Relaxed structures: Ba4ZnAl

One point defect at a time was put into Ba4ZnAl: Al-on-Zn antisite; Ba interstitial. The perfect cell has 24 atoms. Its lattice was held, and the atoms relaxed.

Ba4ZnAl (P4/mmm), relaxed in r2SCAN:
{"group": "P4/mmm", "cell": {"a": 4.18, "c": 15.442}, "sites": [["Al", "1d", 0.5, 0.5, 0.5], ["Ba", "2g", 0, 0, 0.3729], ["Ba", "2h", 0.5, 0.5, 0.1226], ["Zn", "1a", 0, 0, 0]]}

Ba4ZnAl (P4/mmm), relaxed in r2SCAN+rVV10+SOC:
{"group": "P4/mmm", "cell": {"a": 4.149, "c": 15.227}, "sites": [["Al", "1d", 0.5, 0.5, 0.5], ["Ba", "2g", 0, 0, 0.3716], ["Ba", "2h", 0.5, 0.5, 0.1233], ["Zn", "1a", 0, 0, 0]]}

A neutral Al-on-Zn antisite in Ba4ZnAl (P4/mmm), 24-atom cell, relaxed in r2SCAN:
{"group": "I4/mmm", "cell": {"a": 8.361, "c": 30.885}, "sites": [["Al", "2a", 0, 0, 0], ["Al", "8f", 0.25, 0.25, 0.25], ["Ba", "4e", 0, 0, 0.1862], ["Ba", "4e", 0, 0, 0.3133], ["Ba", "8g", 0, 0.5, 0.1868], ["Ba", "16m", 0.2493, 0.2493, 0.4385], ["Zn", "2b", 0, 0, 0.5], ["Zn", "4c", 0, 0.5, 0]]}

A neutral Al-on-Zn antisite in Ba4ZnAl (P4/mmm), 24-atom cell, relaxed in PBEsol:
{"group": "I4/mmm", "cell": {"a": 8.18, "c": 29.544}, "sites": [["Al", "2a", 0, 0, 0], ["Al", "8f", 0.25, 0.25, 0.25], ["Ba", "4e", 0, 0, 0.1849], ["Ba", "4e", 0, 0, 0.3144], ["Ba", "8g", 0, 0.5, 0.1856], ["Ba", "16m", 0.2491, 0.2491, 0.4369], ["Zn", "2b", 0, 0, 0.5], ["Zn", "4c", 0, 0.5, 0]]}

A neutral Al-on-Zn antisite in Ba4ZnAl (P4/mmm), 24-atom cell, relaxed in r2SCAN+rVV10+SOC:
{"group": "I4/mmm", "cell": {"a": 8.298, "c": 30.454}, "sites": [["Al", "2a", 0, 0, 0], ["Al", "8f", 0.25, 0.25, 0.25], ["Ba", "4e", 0, 0, 0.1855], ["Ba", "4e", 0, 0, 0.3139], ["Ba", "8g", 0, 0.5, 0.1862], ["Ba", "16m", 0.2489, 0.2489, 0.4381], ["Zn", "2b", 0, 0, 0.5], ["Zn", "4c", 0, 0.5, 0]]}
